Monoclinic RbLaAl2As2 from first principles

The starting structure is that of BaSi2 (P-3m1), with Si replaced by equal parts of Al and As and Ba replaced by equal parts of Rb and La in one ordered arrangement.

The geometry is from PBE (VASP, 450 eV cutoff) under symmetry constraints. Single-point runs followed with the hybrid HSE06@PBE (GPAW) and MS2 (GPAW). Values from the machine-learned potential PET-OMAD-S follow a separate relaxation.

Computing times, on virtual CPUs of a shared server
Method | k-points | One run
PBE (VASP) | 5×6×3 | not given
MS2 (GPAW) | 5×6×3 | 14 min on 2 CPUs
HSE06@PBE (GPAW) | 3×4×2 | 1.7 min on 2 CPUs
PET-OMAD-S | n/a | under 1 s on 1 CPU
One run is the wall time to compute the 6-atom cell from scratch, at fixed geometry with those k-points, plus any analysis of its bands, orbitals and charges, which differs between methods.

The HSE06@PBE k-mesh misses a band edge, which was reached by a step of 0.36 eV along the PBE bands.

The crystal is monoclinic (Pm). Its primitive cell in extended XYZ format, in Å:
6
Lattice="5.6236 0 -0.6773 0 4.1149 0 -0.887 0 8.8014" pbc="T T T"
Al 3.24 0 4.398
Al 2.855 2.057 2.509
As 2.99 2.057 5.838
As 1.241 0 2.694
Rb 4.225 0 -0.193
La 0.102 2.057 4.727

At 0 K, PET-OMAD-S finds no imaginary vibration in a supercell of 24 atoms.

Property | Method and value
Band gap (eV) | PBE gives 0.26, HSE06@PBE gives 0.45, MS2 gives 0.40
Formation energy (eV/atom) | PBE gives −0.489, PET-OMAD-S gives −0.464
Volume per atom (Å³) | PBE gives 33.53, PET-OMAD-S gives 31.82
Bulk modulus (GPa) | PET-OMAD-S gives 26

The PBE gap is so narrow that the bands may be crossed or inverted.